Relaxed structures: Sn3SeTe2

Biaxial strain was applied to Sn3SeTe2 in the (001) plane. Positive strain is tensile. Indices refer to the conventional cell of the ordered crystal (C2/c). On the cubic axes of the simpler crystal in which Se and Te aren't told apart, (001) is of the type {111}. The atoms and the rest of the lattice relaxed, so that the only stress is the imposed one.

Sn3SeTe2 (C2/c), relaxed in SOGGA (VASP):
{"group": "C2/c", "cell": {"a": 7.489, "b": 13.041, "c": 7.533, "beta": 109.55}, "sites": [["Se", "4e", 0, 0.0896, 0.75], ["Sn", "4c", 0.25, 0.25, 0], ["Sn", "8f", 0.2314, 0.0783, 0.4973], ["Te", "4e", 0, 0.2581, 0.25], ["Te", "4e", 0, 0.4184, 0.75]]}

Sn3SeTe2 (C2/c), -0.8% biaxial strain in the (001) plane, relaxed in r2SCAN (VASP):
{"group": "C2/c", "cell": {"a": 7.57, "b": 13.233, "c": 7.723, "beta": 109.35}, "sites": [["Se", "4e", 0, 0.0897, 0.75], ["Sn", "4c", 0.25, 0.25, 0], ["Sn", "8f", 0.2345, 0.0789, 0.5036], ["Te", "4e", 0, 0.2573, 0.25], ["Te", "4e", 0, 0.418, 0.75]]}

Sn3SeTe2 (C2/c), -0.8% biaxial strain in the (001) plane, relaxed in PBEsol (VASP):
{"group": "C2/c", "cell": {"a": 7.488, "b": 13.019, "c": 7.626, "beta": 109.23}, "sites": [["Se", "4e", 0, 0.089, 0.75], ["Sn", "4c", 0.25, 0.25, 0], ["Sn", "8f", 0.232, 0.0784, 0.4979], ["Te", "4e", 0, 0.2574, 0.25], ["Te", "4e", 0, 0.4181, 0.75]]}

Sn3SeTe2 (C2/c), -0.8% biaxial strain in the (001) plane, relaxed in SOGGA (VASP):
{"group": "C2/c", "cell": {"a": 7.432, "b": 12.936, "c": 7.583, "beta": 109.26}, "sites": [["Se", "4e", 0, 0.0896, 0.75], ["Sn", "4c", 0.25, 0.25, 0], ["Sn", "8f", 0.2307, 0.0782, 0.4964], ["Te", "4e", 0, 0.2582, 0.25], ["Te", "4e", 0, 0.4184, 0.75]]}

Sn3SeTe2 (C2/c), -1.6% biaxial strain in the (001) plane, relaxed in r2SCAN (VASP):
{"group": "C2/c", "cell": {"a": 7.509, "b": 13.127, "c": 7.778, "beta": 109.06}, "sites": [["Se", "4e", 0, 0.0889, 0.75], ["Sn", "4c", 0.25, 0.25, 0], ["Sn", "8f", 0.2342, 0.0788, 0.5014], ["Te", "4e", 0, 0.2568, 0.25], ["Te", "4e", 0, 0.4178, 0.75]]}

Sn3SeTe2 (C2/c), -1.6% biaxial strain in the (001) plane, relaxed in PBEsol (VASP):
{"group": "C2/c", "cell": {"a": 7.427, "b": 12.914, "c": 7.683, "beta": 108.96}, "sites": [["Se", "4e", 0, 0.0891, 0.75], ["Sn", "4c", 0.25, 0.25, 0], ["Sn", "8f", 0.2313, 0.0783, 0.4965], ["Te", "4e", 0, 0.2578, 0.25], ["Te", "4e", 0, 0.4183, 0.75]]}

Sn3SeTe2 (C2/c), -1.6% biaxial strain in the (001) plane, relaxed in SOGGA (VASP):
{"group": "C2/c", "cell": {"a": 7.372, "b": 12.832, "c": 7.644, "beta": 109.0}, "sites": [["Se", "4e", 0, 0.0899, 0.75], ["Sn", "4c", 0.25, 0.25, 0], ["Sn", "8f", 0.2298, 0.0781, 0.495], ["Te", "4e", 0, 0.2588, 0.25], ["Te", "4e", 0, 0.4187, 0.75]]}

Sn3SeTe2 (C2/c), -2.4% biaxial strain in the (001) plane, relaxed in r2SCAN (VASP):
{"group": "C2/c", "cell": {"a": 7.448, "b": 13.02, "c": 7.827, "beta": 108.81}, "sites": [["Se", "4e", 0, 0.089, 0.75], ["Sn", "4c", 0.25, 0.25, 0], ["Sn", "8f", 0.2335, 0.0786, 0.5], ["Te", "4e", 0, 0.257, 0.25], ["Te", "4e", 0, 0.4179, 0.75]]}

Sn3SeTe2 (C2/c), -2.4% biaxial strain in the (001) plane, relaxed in PBEsol (VASP):
{"group": "C2/c", "cell": {"a": 7.367, "b": 12.809, "c": 7.756, "beta": 108.76}, "sites": [["Se", "4e", 0, 0.0893, 0.75], ["Sn", "4c", 0.25, 0.25, 0], ["Sn", "8f", 0.2305, 0.0782, 0.4957], ["Te", "4e", 0, 0.2582, 0.25], ["Te", "4e", 0, 0.4184, 0.75]]}

Sn3SeTe2 (C2/c), -2.4% biaxial strain in the (001) plane, relaxed in SOGGA (VASP):
{"group": "C2/c", "cell": {"a": 7.312, "b": 12.728, "c": 7.719, "beta": 108.8}, "sites": [["Se", "4e", 0, 0.09, 0.75], ["Sn", "4c", 0.25, 0.25, 0], ["Sn", "8f", 0.229, 0.0779, 0.4946], ["Te", "4e", 0, 0.259, 0.25], ["Te", "4e", 0, 0.4187, 0.75]]}

Sn3SeTe2 (C2/c), -2.4% biaxial strain in the (001) plane, other dimensions held, relaxed in r2SCAN (VASP):
{"group": "C2/c", "cell": {"a": 7.448, "b": 13.02, "c": 7.653, "beta": 109.2}, "sites": [["Se", "4e", 0, 0.0891, 0.75], ["Sn", "4c", 0.25, 0.25, 0], ["Sn", "8f", 0.2335, 0.0786, 0.4996], ["Te", "4e", 0, 0.257, 0.25], ["Te", "4e", 0, 0.4179, 0.75]]}

Sn3SeTe2 (C2/c), -2.4% biaxial strain in the (001) plane, other dimensions held, relaxed in PBEsol (VASP):
{"group": "C2/c", "cell": {"a": 7.367, "b": 12.809, "c": 7.556, "beta": 109.08}, "sites": [["Se", "4e", 0, 0.0898, 0.75], ["Sn", "4c", 0.25, 0.25, 0], ["Sn", "8f", 0.2304, 0.0782, 0.4955], ["Te", "4e", 0, 0.2584, 0.25], ["Te", "4e", 0, 0.4185, 0.75]]}

Sn3SeTe2 (C2/c), -2.4% biaxial strain in the (001) plane, other dimensions held, relaxed in SOGGA (VASP):
{"group": "C2/c", "cell": {"a": 7.312, "b": 12.728, "c": 7.51, "beta": 109.11}, "sites": [["Se", "4e", 0, 0.0906, 0.75], ["Sn", "4c", 0.25, 0.25, 0], ["Sn", "8f", 0.2288, 0.078, 0.4938], ["Te", "4e", 0, 0.2594, 0.25], ["Te", "4e", 0, 0.4188, 0.75]]}
